Relaxed structures: Fe3Al2Si3

In Fe3Al2Si3, one Fe atom in 18 (8-fold site) was replaced by Na or Re. All runs used one cell of 48 atoms, in which the atoms and the lattice relaxed.

Na substituting for Fe (8-fold site) in Fe3Al2Si3 (P-1), 1 in 18, spin-polarized, relaxed in r2SCAN (doubtful):
48
Lattice="1.304 4.2839 6.8586 5.7698 -6.1828 -0.0353 6.6923 1.9786 -6.9508" pbc="T T T"
Al 8.867 -0.144 -6.615
Fe 7.844 1.649 -5.335
Si 8.93 -2.3 -4.561
Na 11.335 -3.029 -4.295
Si 4.469 0.729 -3.664
Si 9.067 0.813 -3.707
Si 6.753 1.111 -3.275
Fe 5.599 -1.046 -2.877
Fe 10.241 -0.971 -2.926
Si 12.58 -1.707 -2.476
Si 7.884 -1.862 -2.423
Al 9.109 2.801 -1.98
Al 5.661 -3.465 -1.907
Al 10.301 -3.465 -1.88
Fe 8.015 0.295 -1.656
Fe 3.449 0.297 -1.621
Si 10.253 0.136 -0.858
Si 5.671 0.094 -0.81
Si 1.132 0.089 -0.748
Fe 9.073 -1.815 -0.472
Al 6.989 2.166 -0.494
Fe 7.905 4.383 -0.489
Al 8.191 -4.04 -0.422
Fe 4.46 -1.841 -0.436
Al 11.607 2.154 -0.362
Fe 5.907 -4.301 0.333
Al 6.775 -2.074 0.256
Fe 9.268 1.917 0.273
Al 5.586 4.114 0.32
Fe 4.715 1.883 0.365
Si 12.723 -0.05 0.532
Si 3.496 -0.068 0.736
Si 8.083 -0.03 0.692
Fe 5.742 -0.256 1.549
Fe 10.331 -0.213 1.528
Al 4.693 -2.548 1.799
Al 3.495 3.515 1.822
Al 8.043 3.53 1.768
Si 1.381 1.899 2.334
Si 5.847 1.905 2.343
Fe 3.568 1.019 2.804
Fe 8.11 1.038 2.771
Si 6.987 -1.12 3.16
Si 4.692 -0.723 3.64
Si 9.28 -0.707 3.588
Fe 2.389 3.301 4.001
Si 4.628 2.409 4.445
Fe 5.955 -1.582 5.217

Na substituting for Fe (8-fold site) in Fe3Al2Si3 (P-1), 1 in 18, spin-polarized, relaxed in PBEsol:
48
Lattice="1.3056 4.2788 6.8412 5.7642 -6.1752 -0.0331 6.678 1.9713 -6.9259" pbc="T T T"
Al 8.851 -0.15 -6.594
Fe 7.831 1.644 -5.315
Si 8.923 -2.29 -4.539
Na 11.316 -3.021 -4.279
Si 4.463 0.7 -3.677
Si 9.05 0.776 -3.707
Si 6.74 1.15 -3.238
Fe 5.588 -1.053 -2.87
Fe 10.213 -0.983 -2.915
Si 12.553 -1.717 -2.455
Si 7.859 -1.859 -2.408
Al 9.079 2.784 -1.981
Al 5.652 -3.466 -1.908
Al 10.285 -3.467 -1.889
Fe 3.445 0.289 -1.616
Fe 8.003 0.291 -1.642
Si 10.241 0.131 -0.866
Si 1.131 0.083 -0.761
Si 5.665 0.087 -0.818
Fe 9.057 -1.81 -0.464
Al 6.98 2.157 -0.474
Fe 7.892 4.376 -0.477
Al 8.183 -4.035 -0.42
Fe 4.454 -1.842 -0.427
Al 11.591 2.147 -0.356
Fe 5.905 -4.301 0.335
Al 6.765 -2.076 0.272
Fe 9.258 1.911 0.278
Al 5.574 4.106 0.308
Fe 4.709 1.875 0.363
Si 12.708 -0.059 0.556
Si 3.489 -0.066 0.749
Si 8.076 -0.03 0.709
Fe 5.733 -0.254 1.549
Fe 10.326 -0.207 1.526
Al 4.687 -2.541 1.817
Al 3.501 3.512 1.831
Al 8.038 3.535 1.786
Si 1.391 1.894 2.326
Si 5.849 1.899 2.338
Fe 3.567 1.028 2.804
Fe 8.106 1.041 2.771
Si 6.983 -1.142 3.139
Si 9.27 -0.689 3.601
Si 4.686 -0.7 3.653
Fe 2.387 3.293 3.987
Si 4.615 2.403 4.439
Fe 5.955 -1.584 5.209

Re substituting for Fe (8-fold site) in Fe3Al2Si3 (P-1), 1 in 18, relaxed in r2SCAN:
48
Lattice="1.314 4.2659 6.8359 5.7853 -6.1508 -0.0336 6.6671 1.9298 -6.8879" pbc="T T T"
Al 8.849 -0.167 -6.578
Fe 7.853 1.652 -5.32
Si 9.079 -2.338 -4.531
Re 11.412 -3.165 -4.109
Si 4.464 0.771 -3.657
Si 9.075 0.807 -3.695
Si 6.782 1.08 -3.254
Fe 5.612 -1.008 -2.869
Fe 10.175 -0.94 -2.889
Si 7.908 -1.858 -2.43
Si 12.554 -1.817 -2.437
Al 5.679 -3.447 -1.897
Al 10.233 -3.443 -1.879
Al 9.093 2.74 -1.92
Fe 3.428 0.284 -1.606
Fe 8.019 0.291 -1.629
Si 1.097 0.091 -0.785
Si 5.66 0.104 -0.813
Si 10.261 0.113 -0.843
Fe 4.469 -1.836 -0.428
Fe 9.057 -1.827 -0.444
Al 6.995 2.123 -0.408
Fe 7.878 4.333 -0.443
Al 8.194 -4.05 -0.348
Fe 5.92 -4.284 0.335
Al 6.769 -2.067 0.263
Fe 9.284 1.879 0.323
Al 5.566 4.072 0.311
Fe 4.707 1.858 0.377
Si 12.71 -0.082 0.632
Si 8.09 -0.055 0.73
Si 3.501 -0.076 0.758
Fe 10.302 -0.264 1.511
Fe 5.739 -0.269 1.563
Al 4.679 -2.612 1.814
Al 3.493 3.483 1.844
Al 8.071 3.466 1.794
Si 5.857 1.895 2.349
Si 1.306 1.915 2.374
Fe 3.575 1.033 2.819
Fe 8.14 1.035 2.787
Si 6.987 -1.127 3.167
Si 4.693 -0.738 3.634
Si 9.278 -0.739 3.581
Fe 2.374 3.28 4.004
Si 4.639 2.397 4.433
Fe 5.958 -1.604 5.216
Al 4.931 0.191 6.539

Re substituting for Fe (8-fold site) in Fe3Al2Si3 (P-1), 1 in 18, relaxed in PBEsol:
48
Lattice="1.3163 4.2631 6.828 5.7799 -6.1448 -0.0318 6.664 1.9328 -6.8798" pbc="T T T"
Al 8.843 -0.164 -6.566
Fe 7.842 1.655 -5.313
Si 9.076 -2.335 -4.527
Re 11.405 -3.154 -4.102
Si 4.463 0.756 -3.669
Si 9.071 0.792 -3.705
Si 6.779 1.099 -3.231
Fe 5.609 -1.01 -2.867
Fe 10.171 -0.948 -2.889
Si 7.895 -1.85 -2.42
Si 12.539 -1.805 -2.43
Al 5.67 -3.447 -1.9
Al 10.225 -3.443 -1.881
Al 9.082 2.738 -1.927
Fe 3.428 0.285 -1.603
Fe 8.021 0.292 -1.623
Si 10.26 0.114 -0.851
Si 1.099 0.087 -0.791
Si 5.66 0.101 -0.82
Al 8.189 -4.039 -0.355
Fe 4.464 -1.83 -0.424
Fe 9.05 -1.817 -0.439
Al 6.993 2.126 -0.412
Fe 7.874 4.336 -0.441
Fe 5.916 -4.284 0.337
Al 6.764 -2.067 0.274
Fe 9.284 1.88 0.319
Al 5.564 4.07 0.312
Fe 4.708 1.855 0.375
Si 12.7 -0.075 0.638
Si 8.083 -0.047 0.74
Si 3.495 -0.069 0.767
Fe 10.299 -0.255 1.509
Fe 5.734 -0.264 1.56
Al 4.681 -2.604 1.823
Al 3.5 3.489 1.85
Al 8.074 3.475 1.8
Si 5.864 1.893 2.343
Si 1.313 1.907 2.37
Fe 3.573 1.04 2.818
Fe 8.136 1.048 2.789
Si 6.985 -1.144 3.148
Si 4.691 -0.715 3.646
Si 9.275 -0.713 3.595
Fe 2.378 3.273 3.996
Si 4.631 2.401 4.432
Fe 5.958 -1.602 5.213
Al 4.931 0.195 6.525
